Relaxed structures: Pt2HgSe3

In Pt2HgSe3, one Pt atom in 12 (4-fold site) was replaced by Li, Ga or In. All runs used one cell of 36 atoms, in which the atoms and the lattice relaxed.

Pt2HgSe3 (P-3m1), relaxed in r2SCAN:
{"group": "P-3m1", "cell": {"a": 7.433, "c": 5.396}, "sites": [["Hg", "2d", "1/3", "2/3", 0.348], ["Pt", "1a", 0, 0, 0], ["Pt", "3e", 0, 0.5, 0], ["Se", "6i", 0.1722, 0.3445, 0.7638]]}

Li substituting for Pt (4-fold site) in Pt2HgSe3 (P-3m1), 1 in 12, relaxed in r2SCAN:
36
Lattice="-7.4495 -0.0013 -5.4135 3.703 6.4706 -5.3812 3.6755 -6.4254 -5.3455" pbc="T T T"
Pt -0.059 0.039 -16.122
Se 0.016 -2.147 -12.078
Se 1.893 1.151 -12.055
Se -1.986 1.124 -12.025
Li -1.911 -3.199 -10.76
Pt -3.768 0.013 -10.751
Pt -0.059 0.034 -10.779
Pt -1.897 3.249 -10.777
Pt 1.789 -3.177 -10.722
Pt 3.666 0.037 -10.743
Se 1.83 -1.036 -9.498
Se -0.035 2.27 -9.505
Se -1.808 5.374 -9.53
Se -3.837 -4.25 -9.442
Se 5.439 -1.077 -9.432
Se -1.964 -0.999 -9.44
Hg 0.033 -4.339 -8.854
Hg -3.765 2.171 -8.877
Hg 3.692 2.198 -8.888
Hg -3.732 -2.144 -7.297
Hg 3.595 -2.057 -7.251
Hg -0.036 4.302 -7.253
Se -0.02 -2.208 -6.668
Se -5.533 1.027 -6.734
Se -1.927 1.157 -6.662
Se 1.798 -5.361 -6.608
Se 1.896 1.135 -6.628
Se 3.691 4.23 -6.637
Pt -1.876 -3.212 -5.403
Pt 1.839 -3.219 -5.383
Pt -3.729 0.015 -5.422
Pt -0.024 0.015 -5.38
Pt 1.829 3.241 -5.357
Se -1.943 -1.105 -4.132
Se 1.88 -1.127 -4.098
Se -0.028 2.238 -4.092

Li substituting for Pt (4-fold site) in Pt2HgSe3 (P-3m1), 1 in 12, relaxed in LDA:
36
Lattice="-7.3352 -0.0109 -5.1581 3.6659 6.3655 -5.1429 3.6442 -6.3496 -5.1392" pbc="T T T"
Pt -0.012 0.004 -15.42
Se 0.031 -2.144 -11.612
Se -1.932 1.085 -11.556
Se 1.884 1.107 -11.588
Li -1.854 -3.179 -10.295
Pt 1.798 -3.156 -10.272
Pt -3.686 -0.017 -10.27
Pt -0.03 0.005 -10.314
Pt 3.647 0.01 -10.288
Pt -1.843 3.179 -10.297
Se -3.738 -4.213 -8.979
Se 5.409 -1.088 -8.988
Se -1.897 -1.031 -8.977
Se 1.836 -1.047 -9.037
Se -0.006 2.196 -9.035
Se -1.754 5.273 -9.039
Hg 0.022 -4.273 -8.505
Hg -3.685 2.119 -8.49
Hg 3.662 2.135 -8.511
Hg -3.667 -2.126 -6.962
Hg 3.606 -2.073 -6.928
Hg -0.013 4.233 -6.925
Se -5.455 1.023 -6.474
Se 1.792 -5.299 -6.395
Se -0.006 -2.186 -6.435
Se -1.886 1.129 -6.429
Se 1.887 1.101 -6.395
Se 3.655 4.173 -6.401
Pt -1.837 -3.18 -5.168
Pt 1.829 -3.19 -5.16
Pt -3.666 0.009 -5.181
Pt -0.008 0.002 -5.147
Pt 1.82 3.183 -5.126
Se -1.904 -1.098 -3.898
Se 1.869 -1.126 -3.864
Se -0.011 2.189 -3.859

Ga substituting for Pt (4-fold site) in Pt2HgSe3 (P-3m1), 1 in 12, relaxed in r2SCAN:
36
Lattice="-7.4097 -0.0204 -5.3941 3.7491 6.4287 -5.4316 3.7421 -6.4575 -5.4719" pbc="T T T"
Se 0.08 -2.197 -12.196
Se -1.893 1.078 -12.117
Se 1.952 1.07 -12.137
Pt -3.654 -6.468 -10.865
Ga -1.807 -3.255 -10.866
Pt 0.041 -0.042 -10.866
Pt 3.773 -0.031 -10.884
Pt 1.913 3.185 -10.865
Pt -3.669 -0.036 -10.822
Pt -1.803 3.188 -10.845
Se 1.975 -1.139 -9.615
Se 5.593 -1.132 -9.631
Se 0.059 2.173 -9.589
Se -1.714 5.298 -9.574
Se -3.693 -4.313 -9.535
Se -1.836 -1.095 -9.539
Hg 0.122 -4.37 -8.98
Hg -3.664 2.115 -8.955
Hg 3.772 2.117 -8.994
Hg 3.675 -2.121 -7.357
Hg -3.692 -2.168 -7.304
Hg 0.032 4.278 -7.303
Se 1.821 -5.352 -6.722
Se 0.03 -2.223 -6.694
Se -5.519 1.042 -6.72
Se -1.896 1.11 -6.71
Se 1.949 1.091 -6.699
Se 3.744 4.223 -6.708
Pt 1.885 -3.246 -5.436
Pt -3.687 -0.018 -5.437
Pt 0.027 -0.016 -5.433
Pt -1.831 3.213 -5.43
Pt 1.89 3.21 -5.432
Se -1.894 -1.124 -4.166
Se 1.95 -1.143 -4.155
Se 0.024 2.19 -4.171

Ga substituting for Pt (4-fold site) in Pt2HgSe3 (P-3m1), 1 in 12, relaxed in LDA:
36
Lattice="-7.3262 -0.0171 -5.1534 3.6942 6.3587 -5.1756 3.6817 -6.3713 -5.199" pbc="T T T"
Se 0.072 -2.155 -11.675
Se -1.883 1.072 -11.602
Se 1.911 1.071 -11.624
Pt -3.632 -6.379 -10.351
Ga -1.806 -3.204 -10.352
Pt 1.868 -3.189 -10.371
Pt 0.021 -0.029 -10.353
Pt 3.704 -0.016 -10.363
Pt -3.644 -0.021 -10.314
Pt -1.8 3.161 -10.34
Se 1.926 -1.104 -9.096
Se 5.498 -1.103 -9.102
Se 0.04 2.161 -9.083
Se -1.716 5.25 -9.079
Se -3.683 -4.253 -9.029
Se -1.834 -1.055 -9.028
Hg 0.077 -4.295 -8.57
Hg 3.7 2.104 -8.567
Hg -3.641 2.11 -8.534
Hg -3.652 -2.147 -6.971
Hg 3.638 -2.096 -6.981
Hg 0.027 4.235 -6.961
Se 1.789 -5.287 -6.455
Se -5.459 1.018 -6.477
Se 0.016 -2.189 -6.442
Se -1.872 1.103 -6.449
Se 1.913 1.087 -6.436
Se 3.688 4.178 -6.444
Pt -1.823 -3.198 -5.181
Pt 1.846 -3.202 -5.18
Pt -3.65 -0.016 -5.191
Pt 0.017 -0.01 -5.176
Pt 1.856 3.179 -5.171
Se -1.88 -1.107 -3.916
Se 1.905 -1.123 -3.903
Se 0.017 2.169 -3.91

In substituting for Pt (4-fold site) in Pt2HgSe3 (P-3m1), 1 in 12, relaxed in r2SCAN:
36
Lattice="-7.4121 -0.052 -5.3976 3.7856 6.4662 -5.4463 3.7399 -6.4912 -5.5092" pbc="T T T"
Se 0.182 -2.145 -12.298
Se 1.987 1.082 -12.177
Se -1.89 1.069 -12.136
In -1.798 -3.297 -10.904
Pt 0.078 -0.022 -10.905
Pt 3.801 -0.038 -10.929
Pt -1.775 3.181 -10.873
Pt -3.656 -0.052 -10.837
Se 2.006 -1.15 -9.668
Se 5.614 -1.158 -9.681
Se 0.1 2.183 -9.627
Se -1.661 5.294 -9.61
Se -3.779 -4.45 -9.511
Se -1.799 -1.009 -9.509
Hg 0.211 -4.457 -9.002
Hg -3.642 2.109 -8.971
Hg 3.789 2.118 -9.027
Hg 3.604 -2.086 -7.41
Hg -3.695 -2.212 -7.328
Hg 0.072 4.297 -7.321
Se -5.537 0.906 -6.791
Se 1.81 -5.392 -6.743
Se 0.034 -2.231 -6.718
Se -1.895 1.123 -6.717
Se 1.954 1.09 -6.715
Se 3.761 4.232 -6.722
Pt -1.831 -3.263 -5.459
Pt 1.875 -3.283 -5.457
Pt -3.681 -0.051 -5.463
Pt 0.038 -0.026 -5.451
Pt -1.799 3.231 -5.445
Pt 1.906 3.211 -5.443
Pt 3.783 6.437 -5.443
Se 1.971 -1.174 -4.185
Se -1.879 -1.142 -4.188
Se 0.041 2.18 -4.184

In substituting for Pt (4-fold site) in Pt2HgSe3 (P-3m1), 1 in 12, relaxed in LDA:
36
Lattice="-7.3377 -0.0394 -5.1681 3.7194 6.4032 -5.1904 3.669 -6.3948 -5.215" pbc="T T T"
Se 0.154 -2.093 -11.768
Se 1.926 1.096 -11.658
Se -1.9 1.076 -11.618
In -1.817 -3.228 -10.383
Pt 1.879 -3.186 -10.408
Pt 0.033 0.006 -10.387
Pt 3.711 -0.006 -10.394
Pt -1.792 3.171 -10.37
Pt -3.618 6.337 -10.354
Pt -3.655 -0.021 -10.328
Se 1.929 -1.094 -9.141
Se 5.496 -1.108 -9.129
Se 0.058 2.19 -9.118
Se -1.684 5.267 -9.123
Se -3.789 -4.362 -8.997
Se -1.823 -0.955 -8.995
Hg 0.15 -4.365 -8.576
Hg -3.635 2.12 -8.554
Hg 3.696 2.118 -8.59
Hg -3.669 -2.18 -6.996
Hg 3.552 -2.051 -7.021
Hg 0.057 4.264 -6.983
Se -5.481 0.895 -6.555
Se 1.774 -5.322 -6.456
Se 0.011 -2.193 -6.461
Se -1.873 1.122 -6.458
Se 3.695 4.192 -6.455
Se 1.911 1.097 -6.444
Pt -1.828 -3.21 -5.204
Pt 1.824 -3.229 -5.189
Pt -3.649 -0.039 -5.222
Pt 0.017 -0.01 -5.191
Pt 1.861 3.19 -5.178
Se -1.878 -1.118 -3.938
Se 1.907 -1.143 -3.924
Se 0.023 2.172 -3.922
